Relaxed structures: MnS2

Biaxial strain was applied to MnS2 in the (001) plane. Positive strain is tensile. The atoms and the rest of the lattice relaxed, so that the only stress is the imposed one.

MnS2 (Pnnm), spin-polarized, relaxed in PBE (VASP):
{"group": "Pnnm", "cell": {"a": 4.682, "b": 5.563, "c": 3.265}, "sites": [["Mn", "2a", 0, 0, 0], ["S", "4g", 0.1981, 0.3679, 0]]}

MnS2 (Pnnm), +1.5% biaxial strain in the (001) plane, spin-polarized, relaxed in PBE (VASP):
{"group": "Pnnm", "cell": {"a": 4.751, "b": 5.646, "c": 3.243}, "sites": [["Mn", "2a", 0, 0, 0], ["S", "4g", 0.1991, 0.3669, 0]]}

MnS2 (Pnnm), +3% biaxial strain in the (001) plane, spin-polarized, relaxed in PBE (VASP):
{"group": "Pnnm", "cell": {"a": 4.821, "b": 5.73, "c": 3.227}, "sites": [["Mn", "2a", 0, 0, 0], ["S", "4g", 0.2012, 0.3658, 0]]}

MnS2 (Pnnm), +4.5% biaxial strain in the (001) plane, spin-polarized, relaxed in PBE (VASP):
{"group": "Pnnm", "cell": {"a": 4.891, "b": 5.813, "c": 3.217}, "sites": [["Mn", "2a", 0, 0, 0], ["S", "4g", 0.2046, 0.3644, 0]]}

MnS2 (Pnnm), +4.5% biaxial strain in the (001) plane, other dimensions held, spin-polarized, relaxed in PBE (VASP):
{"group": "Pnnm", "cell": {"a": 4.891, "b": 5.813, "c": 3.266}, "sites": [["Mn", "2a", 0, 0, 0], ["S", "4g", 0.2073, 0.364, 0]]}
